Relaxed structures: HfZrS4

Films of HfZrS4 with (010) faces were cut to different thicknesses. Each has the bulk's composition, and bare surfaces. Indices refer to the conventional cell of the ordered crystal (P21/c). The in-plane lattice was held at the bulk's, and all atoms relaxed.

The (010) surface of HfZrS4 (P21/c), 6.3 Å film, relaxed in PBEsol (GPAW):
12
Lattice="6.7507 -0.0019 0 -2.82 6.1354 0 0 0 18.1293" pbc="T T F"
S 0.001 2.139 6.368
S 1.946 5.265 6.395
Hf 6.525 0.139 7.725
Zr 1.701 3.24 7.702
S 4.191 3.807 8.229
S 2.213 0.742 8.263
S 5.588 0.741 9.867
S 0.815 3.808 9.9
Hf 3.15 0.14 10.404
Zr 5.076 3.239 10.428
S -1.429 5.266 11.735
S 3.377 2.138 11.762

The (010) surface of HfZrS4 (P21/c), 9.4 Å film, relaxed in PBEsol (GPAW):
18
Lattice="6.7507 -0.0019 0 -2.82 6.1354 0 0 0 21.2579" pbc="T T F"
S 0.241 1.982 6.264
S 2.136 5.144 6.33
Zr 1.913 3.104 7.619
Hf 6.724 0.008 7.658
S 4.3 3.74 8.396
S 2.303 0.678 8.454
S 5.597 0.73 9.71
S 0.822 3.809 9.724
Hf 3.375 -0.001 10.629
Zr -1.41 3.068 10.629
S 3.109 2.325 11.534
S -1.666 5.403 11.548
S 1.628 5.455 12.804
S -0.369 2.393 12.862
Zr 2.018 3.03 13.639
Hf -2.793 6.125 13.6
S 1.795 0.989 14.928
S 3.689 4.151 14.994

The (010) surface of HfZrS4 (P21/c), 12.5 Å film, relaxed in PBEsol (GPAW):
24
Lattice="6.7507 -0.0019 0 -2.82 6.1354 0 0 0 24.3865" pbc="T T F"
S 0.139 2.048 6.27
S 2.024 5.216 6.343
Zr 1.802 3.174 7.63
Hf 6.616 0.08 7.666
S 4.222 3.791 8.335
S 2.214 0.737 8.43
S 5.515 0.78 9.721
S 0.743 3.863 9.736
Hf 3.247 0.083 10.584
Zr 5.192 3.16 10.552
S 3.114 2.326 11.641
S -1.674 5.405 11.641
S -0.261 2.327 12.746
S 1.702 5.404 12.746
Hf 6.622 0.082 13.802
Zr 1.817 3.161 13.835
S 2.14 0.781 14.665
S 4.119 3.862 14.651
S 5.589 0.736 15.956
S 0.847 3.792 16.052
Hf 3.24 0.081 16.721
Zr 5.177 3.173 16.756
S -1.351 5.217 18.044
S 3.515 2.048 18.117
